Relaxed structures: La3AgSiS7

A uniaxial stress strained La3AgSiS7 along [0001]. Positive strain is tensile. The atoms and the rest of the lattice relaxed, so that the only stress is the imposed one.

La3AgSiS7 (P63), -0.75% uniaxial strain along [0001], relaxed in r2SCAN (VASP):
{"group": "P6_3", "cell": {"a": 10.509, "c": 5.776}, "sites": [["Ag", "2a", 0, 0, 0.417], ["La", "6c", 0.1206, 0.761, 0.3848], ["S", "2b", "1/3", "2/3", 0.1588], ["S", "6c", 0.0861, 0.8228, 0.8951], ["S", "6c", 0.1197, 0.5259, 0.6551], ["Si", "2b", "1/3", "2/3", 0.7958]]}

La3AgSiS7 (P63), -0.75% uniaxial strain along [0001], relaxed in PBEsol (VASP):
{"group": "P6_3", "cell": {"a": 10.338, "c": 5.714}, "sites": [["Ag", "2a", 0, 0, 0.4208], ["La", "6c", 0.1223, 0.7629, 0.3833], ["S", "2b", "1/3", "2/3", 0.1656], ["S", "6c", 0.0886, 0.8236, 0.8933], ["S", "6c", 0.1155, 0.5242, 0.6545], ["Si", "2b", "1/3", "2/3", 0.7972]]}

La3AgSiS7 (P63), -1.5% uniaxial strain along [0001], relaxed in r2SCAN (VASP):
{"group": "P6_3", "cell": {"a": 10.532, "c": 5.732}, "sites": [["Ag", "2a", 0, 0, 0.0861], ["La", "6c", 0.1203, 0.3596, 0.1146], ["S", "2b", "1/3", "2/3", 0.3389], ["S", "6c", 0.0853, 0.2627, 0.6059], ["S", "6c", 0.12, 0.5943, 0.8442], ["Si", "2b", "1/3", "2/3", 0.704]]}

La3AgSiS7 (P63), -1.5% uniaxial strain along [0001], relaxed in PBEsol (VASP):
{"group": "P6_3", "cell": {"a": 10.364, "c": 5.671}, "sites": [["Ag", "2a", 0, 0, 0.0825], ["La", "6c", 0.1217, 0.3594, 0.1161], ["S", "2b", "1/3", "2/3", 0.332], ["S", "6c", 0.0877, 0.2644, 0.6077], ["S", "6c", 0.1159, 0.5919, 0.8449], ["Si", "2b", "1/3", "2/3", 0.7024]]}

La3AgSiS7 (P63), -2.25% uniaxial strain along [0001], relaxed in r2SCAN (VASP):
{"group": "P6_3", "cell": {"a": 10.561, "c": 5.689}, "sites": [["Ag", "2a", 0, 0, 0.4105], ["La", "6c", 0.1196, 0.7598, 0.386], ["S", "2b", "1/3", "2/3", 0.1636], ["S", "6c", 0.0842, 0.8222, 0.8931], ["S", "6c", 0.1204, 0.5254, 0.6564], ["Si", "2b", "1/3", "2/3", 0.7964]]}

La3AgSiS7 (P63), -2.25% uniaxial strain along [0001], relaxed in PBEsol (VASP):
{"group": "P6_3", "cell": {"a": 10.391, "c": 5.628}, "sites": [["Ag", "2a", 0, 0, 0.4142], ["La", "6c", 0.1213, 0.7618, 0.3843], ["S", "2b", "1/3", "2/3", 0.1705], ["S", "6c", 0.0868, 0.823, 0.8914], ["S", "6c", 0.1163, 0.5238, 0.6557], ["Si", "2b", "1/3", "2/3", 0.7979]]}

La3AgSiS7 (P63), -2.25% uniaxial strain along [0001], other dimensions held, relaxed in r2SCAN (VASP):
{"group": "P6_3", "cell": {"a": 10.485, "c": 5.689}, "sites": [["Ag", "2a", 0, 0, 0.0848], ["La", "6c", 0.121, 0.3601, 0.1156], ["S", "2b", "1/3", "2/3", 0.3365], ["S", "6c", 0.086, 0.2634, 0.6072], ["S", "6c", 0.1189, 0.5934, 0.8433], ["Si", "2b", "1/3", "2/3", 0.7035]]}

La3AgSiS7 (P63), -2.25% uniaxial strain along [0001], other dimensions held, relaxed in PBEsol (VASP):
{"group": "P6_3", "cell": {"a": 10.316, "c": 5.628}, "sites": [["Ag", "2a", 0, 0, 0.0786], ["La", "6c", 0.1225, 0.3598, 0.1172], ["S", "2b", "1/3", "2/3", 0.3302], ["S", "6c", 0.0885, 0.2651, 0.609], ["S", "6c", 0.1147, 0.5909, 0.8444], ["Si", "2b", "1/3", "2/3", 0.7026]]}
